Hf4Zr2SiGeO16 (P-4m2)

Hf4Zr2SiGeO16 was derived from Hf2SnSiO8 (I-4m2; itself made from HfSiO4 by substitution) by replacing 50% of the Si by Ge in an ordered pattern, then replacing Sn by Zr.

PBEsol: plane-wave DFT, gave the structure
PET-OMat-S: machine-learned potential, relaxed for itself
r2SCAN: meta-GGA DFT, at the PBEsol geometry

Computing times, on virtual CPUs of a shared Intel Xeon (Granite Rapids) server
Method | k-points | One run
PBEsol | 5×5×5 | 3.1 min on 2 CPUs
r2SCAN | 5×5×5 | 2.9 min on 1 CPU
PET-OMat-S | n/a | under 1 s on 1 CPU
One run is the wall time to compute the 24-atom cell from scratch, at fixed geometry with those k-points, plus any analysis of its bands, orbitals and charges, which differs between methods.

A machine-learned potential finds that this structure, once disturbed, distorts and gains at least 14 meV per atom.

Property | Method and value
Band gap (eV) | PBEsol gives 3.82, r2SCAN gives 4.49
Formation energy (eV/atom) | PBEsol gives −3.052
Volume per atom (Å³) | PBEsol gives 12.19, PET-OMat-S gives 12.45

In PBEsol the gap is indirect; the valence edge is mainly O p.

At 0 K, PET-OMat-S finds it unstable, with imaginary vibration at the zone centre (down to 87i cm⁻¹).

Tetragonal, P-4m2 (No. 115), with a = 6.727 Å, c = 6.466 Å
O 4k (1/2, 0.317, 0.170), 4j (0.187, 0, 0.310), 4j (0, 0.304, 0.039), 4k (0.196, 1/2, 0.473)
Ge 1d (0, 0, 1/2)
Si 1b (1/2, 1/2, 0)
Zr 2g (0, 1/2, 0.255)
Hf 1a (0, 0, 0), 1c (1/2, 1/2, 1/2), 2g (1/2, 0, 0.241)

Hf has 8 O at 2.05 to 2.46 Å; Zr has 4 O at 1.92 to 1.93 Å; Si has 4 O at 1.65 Å.